Relaxed structures: InAlN2

A uniaxial stress strained InAlN2 along [0001]. Positive strain is tensile. Indices refer to the conventional cell of the ordered crystal (P3m1). The atoms and the rest of the lattice relaxed, so that the only stress is the imposed one.

InAlN2 (P3m1), -3% uniaxial strain along [0001], relaxed in PBEsol:
{"group": "P3m1", "cell": {"a": 3.345, "c": 10.525}, "sites": [["Al", "1a", 0, 0, 0.2629], ["Al", "1c", "2/3", "1/3", 0.4851], ["In", "1a", 0, 0, 0.7348], ["In", "1c", "2/3", "1/3", 0.0115], ["N", "1a", 0, 0, 0.4396], ["N", "1a", 0, 0, 0.9371], ["N", "1c", "2/3", "1/3", 0.2173], ["N", "1c", "2/3", "1/3", 0.6617]]}

InAlN2 (P3m1), -1.5% uniaxial strain along [0001], relaxed in PBEsol:
{"group": "P3m1", "cell": {"a": 3.329, "c": 10.688}, "sites": [["Al", "1a", 0, 0, 0.2635], ["Al", "1c", "2/3", "1/3", 0.4864], ["In", "1a", 0, 0, 0.7362], ["In", "1c", "2/3", "1/3", 0.0125], ["N", "1a", 0, 0, 0.4386], ["N", "1a", 0, 0, 0.9359], ["N", "1c", "2/3", "1/3", 0.216], ["N", "1c", "2/3", "1/3", 0.6608]]}

InAlN2 (P3m1), +1.5% uniaxial strain along [0001], relaxed in PBEsol:
{"group": "P3m1", "cell": {"a": 3.302, "c": 11.013}, "sites": [["Al", "1a", 0, 0, 0.2647], ["Al", "1c", "2/3", "1/3", 0.4883], ["In", "1a", 0, 0, 0.7385], ["In", "1c", "2/3", "1/3", 0.0143], ["N", "1a", 0, 0, 0.4368], ["N", "1a", 0, 0, 0.9341], ["N", "1c", "2/3", "1/3", 0.2141], ["N", "1c", "2/3", "1/3", 0.6591]]}

InAlN2 (P3m1), +3% uniaxial strain along [0001], relaxed in PBEsol:
{"group": "P3m1", "cell": {"a": 3.29, "c": 11.176}, "sites": [["Al", "1a", 0, 0, 0.2652], ["Al", "1c", "2/3", "1/3", 0.4891], ["In", "1a", 0, 0, 0.7393], ["In", "1c", "2/3", "1/3", 0.0149], ["N", "1a", 0, 0, 0.4361], ["N", "1a", 0, 0, 0.9334], ["N", "1c", "2/3", "1/3", 0.2135], ["N", "1c", "2/3", "1/3", 0.6584]]}

InAlN2 (P3m1), +3% uniaxial strain along [0001], other dimensions held, relaxed in PBEsol:
{"group": "P3m1", "cell": {"a": 3.315, "c": 11.176}, "sites": [["Al", "1a", 0, 0, 0.2651], ["Al", "1c", "2/3", "1/3", 0.489], ["In", "1a", 0, 0, 0.7387], ["In", "1c", "2/3", "1/3", 0.0142], ["N", "1a", 0, 0, 0.4365], ["N", "1a", 0, 0, 0.9338], ["N", "1c", "2/3", "1/3", 0.2137], ["N", "1c", "2/3", "1/3", 0.659]]}
